Monoclinic ScGa2InO6 from first principles

This crystal was modelled from ScGa2AlO6 (C2/c) by replacing Al by In.

r2SCAN: meta-GGA DFT (VASP), gave the structure
HSE06: hybrid DFT (VASP), at the r2SCAN geometry
PBEsol: plane-wave DFT (Quantum ESPRESSO), relaxed for itself
MACE-MPA-0: machine-learned potential, relaxed for itself

Computing times, on virtual CPUs of a shared Intel Xeon server
Method | k-points | One run
r2SCAN (VASP) | 4×4×4 | not given
PBEsol (Quantum ESPRESSO) | 4×4×4 | 4 min on 8 CPUs
B1WC (VASP) | 2×2×3 | not given
HSE06 (VASP) | 2×2×3 | not given
MACE-MPA-0 | n/a | under 1 s on 1 CPU
One run is the wall time to compute the 20-atom cell from scratch, at fixed geometry with those k-points, plus any analysis of its bands, orbitals and charges, which differs between methods.

The crystal is monoclinic, C2/c (No. 15), with a = 9.867 Å, b = 9.214 Å, c = 5.426 Å, β = 100.4°. Its sites are O 8f (0.116, 0.748, 0.119), 8f (0.112, 0.089, 0.124), 8f (0.139, 0.428, 0.105); In 4e (0, 0.284, 1/4); Sc 4e (0, 0.095, 3/4); Ga 8f (0.303, 0.092, 0.202). Sc has 6 O at 2.05 to 2.20 Å; In has 6 O at 2.14 to 2.28 Å; Ga has 4 O at 1.83 to 1.87 Å.

At 0 K, MACE-MPA-0 finds no imaginary vibration in a supercell of 40 atoms.

Property | Method and value
Band gap (eV) | r2SCAN gives 3.01, HSE06 gives 4.13, PBEsol gives 2.42
Formation energy (eV/atom) | r2SCAN gives −2.485, PBEsol gives −2.288, MACE-MPA-0 gives −2.369
Volume per atom (Å³) | r2SCAN gives 12.13, PBEsol gives 12.00, MACE-MPA-0 gives 12.45
Bulk modulus (GPa) | MACE-MPA-0 gives 137
Harmonic-mean electron mass (m_e) | r2SCAN gives 0.330

In r2SCAN the gap is indirect; the valence edge is mainly O p; the conduction edge is mainly O s, In s and Ga s.